Relaxed structures: Pd2Si

In Pd2Si, a fraction x of the Si atoms was replaced by Ge. Every composition used one cell of 12 atoms with 4 of these sites, and the atoms and the lattice relaxed.

Pd2Si (P4/nmm), relaxed in BEEF-vdW (VASP):
{"group": "P4/nmm", "origin": 2, "cell": {"a": 3.795, "c": 6.3}, "sites": [["Pd", "2a", 0.25, 0.75, 0], ["Pd", "2c", 0.25, 0.25, 0.6259], ["Si", "2c", 0.25, 0.25, 0.2539]]}

Pd2Si (P4/nmm), relaxed in HSE06 (our DFT code):
{"group": "P4/nmm", "origin": 2, "cell": {"a": 3.744, "c": 6.196}, "sites": [["Pd", "2a", 0.25, 0.75, 0], ["Pd", "2c", 0.25, 0.25, 0.6238], ["Si", "2c", 0.25, 0.25, 0.2528]]}

Pd2Si (P4/nmm), relaxed in HISS (our DFT code):
{"group": "P4/nmm", "origin": 2, "cell": {"a": 3.736, "c": 6.172}, "sites": [["Pd", "2a", 0.25, 0.75, 0], ["Pd", "2c", 0.25, 0.25, 0.6234], ["Si", "2c", 0.25, 0.25, 0.2523]]}

Pd8Si3Ge (I4mm), relaxed in PBEsol (our DFT code):
{"group": "I4mm", "cell": {"a": 5.281, "c": 12.507}, "sites": [["Ge", "2a", 0, 0, 0.1193], ["Pd", "2a", 0, 0, 0.4379], ["Pd", "2a", 0, 0, 0.9303], ["Pd", "4b", 0, 0.5, 0.0626], ["Pd", "8c", 0.2491, 0.2491, 0.7521], ["Si", "2a", 0, 0, 0.6236], ["Si", "4b", 0, 0.5, 0.3778]]}

Pd8Si3Ge (I4mm), relaxed in r2SCAN+SOC (our DFT code):
{"group": "I4mm", "cell": {"a": 5.329, "c": 12.524}, "sites": [["Ge", "2a", 0, 0, 0.1201], ["Pd", "2a", 0, 0, 0.4389], ["Pd", "2a", 0, 0, 0.9308], ["Pd", "4b", 0, 0.5, 0.0616], ["Pd", "8c", 0.249, 0.249, 0.7522], ["Si", "2a", 0, 0, 0.6245], ["Si", "4b", 0, 0.5, 0.3769]]}

Pd8Si3Ge (I4mm), relaxed in HSE06 (our DFT code):
{"group": "I4mm", "cell": {"a": 5.311, "c": 12.508}, "sites": [["Ge", "2a", 0, 0, 0.1205], ["Pd", "2a", 0, 0, 0.4395], ["Pd", "2a", 0, 0, 0.9316], ["Pd", "4b", 0, 0.5, 0.0609], ["Pd", "8c", 0.249, 0.249, 0.7522], ["Si", "2a", 0, 0, 0.6249], ["Si", "4b", 0, 0.5, 0.3765]]}

Pd8Si3Ge (I4mm), relaxed in HISS (our DFT code):
{"group": "I4mm", "cell": {"a": 5.301, "c": 12.455}, "sites": [["Ge", "2a", 0, 0, 0.1209], ["Pd", "2a", 0, 0, 0.4396], ["Pd", "2a", 0, 0, 0.932], ["Pd", "4b", 0, 0.5, 0.0608], ["Pd", "8c", 0.249, 0.249, 0.7521], ["Si", "2a", 0, 0, 0.6251], ["Si", "4b", 0, 0.5, 0.3762]]}

Pd4SiGe (Imma), relaxed in BEEF-vdW (VASP):
{"group": "Imma", "cell": {"a": 5.407, "b": 5.417, "c": 12.842}, "sites": [["Ge", "4e", 0, 0.25, 0.6191], ["Pd", "4e", 0, 0.25, 0.4302], ["Pd", "4e", 0, 0.25, 0.9399], ["Pd", "8g", 0.25, 0.0021, 0.25], ["Si", "4e", 0, 0.25, 0.1246]]}

Pd4SiGe (Imma), relaxed in r2SCAN+SOC (our DFT code):
{"group": "Imma", "cell": {"a": 5.342, "b": 5.352, "c": 12.625}, "sites": [["Ge", "4e", 0, 0.25, 0.1196], ["Pd", "4e", 0, 0.25, 0.4401], ["Pd", "4e", 0, 0.25, 0.931], ["Pd", "8g", 0.25, 0.002, 0.75], ["Si", "4e", 0, 0.25, 0.6246]]}

Pd4SiGe (Imma), relaxed in HSE06 (our DFT code):
{"group": "Imma", "cell": {"a": 5.324, "b": 5.333, "c": 12.618}, "sites": [["Ge", "4e", 0, 0.25, 0.62], ["Pd", "4e", 0, 0.25, 0.4319], ["Pd", "4e", 0, 0.25, 0.9407], ["Pd", "8g", 0.25, 0.0021, 0.25], ["Si", "4e", 0, 0.25, 0.125]]}

Pd4SiGe (Imma), relaxed in HISS (our DFT code):
{"group": "Imma", "cell": {"a": 5.313, "b": 5.322, "c": 12.565}, "sites": [["Ge", "4e", 0, 0.25, 0.6204], ["Pd", "4e", 0, 0.25, 0.4322], ["Pd", "4e", 0, 0.25, 0.9408], ["Pd", "8g", 0.25, 0.002, 0.25], ["Si", "4e", 0, 0.25, 0.1253]]}

Pd8SiGe3 (I4mm), relaxed in PBEsol (our DFT code):
{"group": "I4mm", "cell": {"a": 5.314, "c": 12.701}, "sites": [["Ge", "2a", 0, 0, 0.3818], ["Ge", "4b", 0, 0.5, 0.1202], ["Pd", "2a", 0, 0, 0.0597], ["Pd", "2a", 0, 0, 0.5692], ["Pd", "4b", 0, 0.5, 0.4319], ["Pd", "8c", 0.249, 0.249, 0.7522], ["Si", "2a", 0, 0, 0.8763]]}

Pd8SiGe3 (I4mm), relaxed in r2SCAN+SOC (our DFT code):
{"group": "I4mm", "cell": {"a": 5.362, "c": 12.735}, "sites": [["Ge", "2a", 0, 0, 0.381], ["Ge", "4b", 0, 0.5, 0.1211], ["Pd", "2a", 0, 0, 0.0584], ["Pd", "2a", 0, 0, 0.5685], ["Pd", "4b", 0, 0.5, 0.4327], ["Pd", "8c", 0.2489, 0.2489, 0.7523], ["Si", "2a", 0, 0, 0.8753]]}

Pd8SiGe3 (I4mm), relaxed in HSE06 (our DFT code):
{"group": "I4mm", "cell": {"a": 5.343, "c": 12.737}, "sites": [["Ge", "2a", 0, 0, 0.3804], ["Ge", "4b", 0, 0.5, 0.1216], ["Pd", "2a", 0, 0, 0.0578], ["Pd", "2a", 0, 0, 0.5676], ["Pd", "4b", 0, 0.5, 0.4335], ["Pd", "8c", 0.2489, 0.2489, 0.7523], ["Si", "2a", 0, 0, 0.8748]]}

Pd8SiGe3 (I4mm), relaxed in HISS (our DFT code):
{"group": "I4mm", "cell": {"a": 5.332, "c": 12.683}, "sites": [["Ge", "2a", 0, 0, 0.38], ["Ge", "4b", 0, 0.5, 0.1219], ["Pd", "2a", 0, 0, 0.0577], ["Pd", "2a", 0, 0, 0.5672], ["Pd", "4b", 0, 0.5, 0.4338], ["Pd", "8c", 0.2489, 0.2489, 0.7522], ["Si", "2a", 0, 0, 0.8746]]}

Pd2Ge (P4/nmm), relaxed in HSE06 (our DFT code):
{"group": "P4/nmm", "origin": 2, "cell": {"a": 3.79, "c": 6.421}, "sites": [["Ge", "2c", 0.25, 0.25, 0.2574], ["Pd", "2a", 0.25, 0.75, 0], ["Pd", "2c", 0.25, 0.25, 0.6317]]}

Pd2Ge (P4/nmm), relaxed in HISS (our DFT code):
{"group": "P4/nmm", "origin": 2, "cell": {"a": 3.781, "c": 6.395}, "sites": [["Ge", "2c", 0.25, 0.25, 0.2567], ["Pd", "2a", 0.25, 0.75, 0], ["Pd", "2c", 0.25, 0.25, 0.6311]]}
